Relaxed structures: SrCuO2

The amount of Si in SrCuO2 was varied, by putting it in place of one Cu atom in cells of 32 and 16 atoms. In each cell the atoms and the lattice relaxed.

Si substituting for Cu in SrCuO2 (P4/mmm), 12.5% Si, relaxed in r2SCAN (our DFT code):
32
Lattice="0 7.8543 -0.0856 -7.8029 0 0 3.9014 3.8522 7.119" pbc="T T T"
O -5.852 1.512 0.246
O -1.951 7.914 1.641
Cu -1.951 1.922 1.73
Si -5.852 2.118 1.733
O -5.852 3.754 1.657
O -1.951 3.8 1.662
Cu -5.852 5.845 1.737
O -3.972 5.93 1.744
Cu -1.951 5.89 1.691
O 0.071 5.93 1.744
O -4.464 1.699 2.437
O 0.563 1.699 2.437
Sr -3.876 3.862 3.572
Sr -0.025 3.862 3.572
Sr -3.818 7.682 3.633
Sr -0.084 7.682 3.633
O -1.951 3.748 5.126
O 1.951 3.808 5.305
Cu -1.951 5.746 5.324
O -3.944 5.769 5.294
O 0.043 5.769 5.294
Cu 1.951 5.776 5.286
O 1.951 7.749 5.275
O -1.951 7.768 5.303
Cu -1.951 9.713 5.285
Cu 1.951 9.709 5.291
O -3.899 9.708 5.424
O -0.003 9.708 5.424
Sr -3.907 7.775 7.021
Sr 0.006 7.775 7.021
Sr -3.914 3.838 7.076
Sr 0.012 3.838 7.076

Si substituting for Cu in SrCuO2 (P4/mmm), 12.5% Si, relaxed in PBEsol (our DFT code):
32
Lattice="0 7.8114 -0.0739 -7.7651 0 0 3.8825 3.8415 7.0856" pbc="T T T"
O -5.824 1.427 0.258
O -5.824 3.74 1.586
O -1.941 3.791 1.644
O -1.941 7.874 1.626
Cu -1.941 1.92 1.745
Si -5.824 2.1 1.725
Cu -5.824 5.786 1.743
Cu -1.941 5.856 1.701
O -3.952 5.912 1.763
O 0.069 5.912 1.763
O -4.425 1.715 2.446
O 0.543 1.715 2.446
Sr -3.854 3.861 3.559
Sr -0.028 3.861 3.559
Sr -3.795 7.645 3.627
Sr -0.087 7.645 3.627
O -1.941 3.738 5.075
O 1.941 7.717 5.238
O 1.941 3.796 5.262
O -3.923 5.749 5.291
Cu -1.941 5.722 5.318
O 0.04 5.749 5.291
Cu 1.941 5.754 5.262
O -1.941 7.729 5.278
Cu -1.941 9.669 5.269
Cu 1.941 9.666 5.269
O -3.881 9.663 5.421
O -0.001 9.663 5.421
Sr 0.028 3.816 7.037
Sr 3.855 3.816 7.037
Sr -3.9 7.746 6.985
Sr 0.017 7.746 6.985

Si substituting for Cu in SrCuO2 (P4/mmm), 12.5% Si, relaxed in r2SCAN+SOC (our DFT code):
32
Lattice="0 7.8543 -0.0858 -7.8042 0 0 3.9021 3.8521 7.1187" pbc="T T T"
O -5.853 1.512 0.245
O -1.951 7.914 1.641
Cu -1.951 1.922 1.73
Si -5.853 2.118 1.733
O -5.853 3.753 1.658
O -1.951 3.799 1.662
Cu -5.853 5.844 1.736
O -3.973 5.931 1.743
Cu -1.951 5.89 1.691
O 0.071 5.931 1.743
O -4.465 1.699 2.436
O 0.563 1.699 2.436
Sr -3.877 3.861 3.573
Sr -0.025 3.861 3.573
Sr -3.818 7.682 3.633
Sr -0.084 7.682 3.633
O -1.951 3.747 5.125
O 1.951 3.807 5.305
Cu -1.951 5.746 5.324
O -3.946 5.769 5.294
O 0.043 5.769 5.294
Cu 1.951 5.776 5.286
O 1.951 7.749 5.275
O -1.951 7.768 5.303
Cu -1.951 9.712 5.285
Cu 1.951 9.709 5.292
O -3.899 9.707 5.423
O -0.003 9.707 5.423
Sr -3.908 7.775 7.02
Sr 0.006 7.775 7.02
Sr -3.915 3.838 7.076
Sr 0.013 3.838 7.076

Si substituting for Cu in SrCuO2 (P4/mmm), 12.5% Si, relaxed in LDA (SIESTA):
32
Lattice="0 7.7676 -0.0803 -7.7059 0 0 3.8529 3.8129 6.9635" pbc="T T T"
O -5.779 1.483 0.206
O -5.779 3.732 1.638
O -1.926 3.765 1.642
O -1.926 7.81 1.638
Si -5.779 2.093 1.687
Cu -5.779 5.749 1.705
Cu -1.926 5.812 1.677
O -3.916 5.864 1.705
O 0.063 5.864 1.705
Cu -1.926 1.898 1.77
O -4.357 1.685 2.343
O 0.504 1.685 2.343
Sr -3.826 3.834 3.499
Sr -0.027 3.834 3.499
Sr -3.765 7.594 3.556
Sr -0.088 7.594 3.556
O -1.926 3.714 5.02
O 1.926 7.668 5.147
O 1.926 3.773 5.189
O -3.895 5.712 5.194
Cu -1.926 5.693 5.205
O 0.042 5.712 5.194
Cu 1.926 5.719 5.157
O -1.926 7.685 5.195
Cu -1.926 9.609 5.157
Cu 1.926 9.608 5.151
O -3.853 9.606 5.294
O 0 9.606 5.294
Sr 0.021 3.796 6.93
Sr 3.832 3.796 6.93
Sr -3.868 7.692 6.874
Sr 0.015 7.692 6.874

Si substituting for Cu in SrCuO2 (P4/mmm), 25% Si, relaxed in r2SCAN (our DFT code):
16
Lattice="-4.0044 -4.0044 -3.6416 4.0044 4.0044 -3.6416 3.8784 -3.8784 -3.6416" pbc="T T T"
O 1.944 -3.878 -9.09
O 5.372 -2.37 -7.718
Sr 3.868 0.004 -7.269
Sr 7.744 0.002 -7.315
Sr 3.739 -4.003 -7.224
O 1.367 -6.375 -6.821
Si 1.951 -5.791 -5.449
O -1.935 -4.221 -5.449
O 1.722 -4.173 -5.449
Cu 1.827 -1.968 -5.449
O -0.014 -1.92 -5.449
Cu 5.794 -1.948 -5.449
O 3.647 -1.794 -5.449
O 3.695 1.863 -5.449
Cu 5.9 1.968 -5.449
Sr 3.868 0.004 -3.628

Si substituting for Cu in SrCuO2 (P4/mmm), 25% Si, relaxed in PBEsol (our DFT code):
16
Lattice="-3.9887 -3.9887 -3.6101 3.9887 3.9887 -3.6101 3.869 -3.869 -3.6101" pbc="T T T"
O 1.968 -3.854 -9.012
O 5.345 -2.378 -7.627
Sr 3.715 -4.008 -7.176
Sr 3.862 0.007 -7.207
Sr 7.704 -0.02 -7.237
O 1.356 -6.367 -6.786
Si 1.939 -5.785 -5.402
O -1.882 -4.208 -5.402
O 1.712 -4.159 -5.402
Cu 1.832 -1.971 -5.402
Cu 5.75 -1.973 -5.402
O 0 -1.887 -5.402
O 3.635 -1.747 -5.402
O 3.684 1.846 -5.402
Cu 5.872 1.966 -5.402
Sr 3.862 0.007 -3.596

Si substituting for Cu in SrCuO2 (P4/mmm), 25% Si, relaxed in r2SCAN+SOC (our DFT code):
16
Lattice="-4.005 -4.005 -3.6406 4.005 4.005 -3.6406 3.8793 -3.8793 -3.6406" pbc="T T T"
O 1.944 -3.878 -9.088
O 5.373 -2.371 -7.715
Sr 3.869 0.004 -7.267
Sr 7.745 0.002 -7.313
Sr 3.74 -4.003 -7.222
O 1.368 -6.376 -6.82
Si 1.952 -5.792 -5.447
O -1.935 -4.223 -5.447
O 1.723 -4.174 -5.447
Cu 1.827 -1.968 -5.447
O -0.014 -1.92 -5.447
Cu 5.794 -1.95 -5.447
O 3.647 -1.795 -5.447
O 3.696 1.863 -5.447
Cu 5.901 1.967 -5.447
Sr 3.869 0.004 -3.627

Si substituting for Cu in SrCuO2 (P4/mmm), 25% Si, relaxed in HSE06 (our DFT code):
16
Lattice="-4.011 -4.011 -3.6469 4.011 4.011 -3.6469 3.8856 -3.8856 -3.6469" pbc="T T T"
O 1.94 -3.896 -9.104
Cu 1.937 -2.046 -9.104
O 5.367 -2.389 -7.74
Sr 7.762 0.006 -7.35
Sr 3.879 0.008 -7.28
Sr 3.751 -4.005 -7.21
O 1.356 -6.4 -6.82
Si 1.946 -5.81 -5.457
O -1.944 -4.224 -5.457
O 1.718 -4.194 -5.457
O -0.025 -1.931 -5.457
Cu 1.825 -1.934 -5.457
Cu 5.83 -1.926 -5.457
O 3.658 -1.804 -5.457
O 3.688 1.859 -5.457
Sr 3.879 0.008 -3.633

Si substituting for Cu in SrCuO2 (P4/mmm), 25% Si, relaxed in LDA (SIESTA):
16
Lattice="-3.9655 -3.9655 -3.5488 3.9655 3.9655 -3.5488 3.8328 -3.8328 -3.5488" pbc="T T T"
O 1.924 -3.84 -8.859
O 5.318 -2.333 -7.477
Sr 3.829 0.011 -7.084
Sr 7.656 0.005 -7.123
Sr 3.69 -3.961 -7.046
O 1.353 -6.298 -6.691
Si 1.926 -5.725 -5.31
O -1.91 -4.179 -5.31
O 1.702 -4.103 -5.31
Cu 1.805 -1.971 -5.31
O -0.022 -1.894 -5.31
Cu 5.712 -1.939 -5.31
O 3.605 -1.763 -5.31
O 3.681 1.85 -5.31
Cu 5.813 1.952 -5.31
Sr 3.829 0.011 -3.535
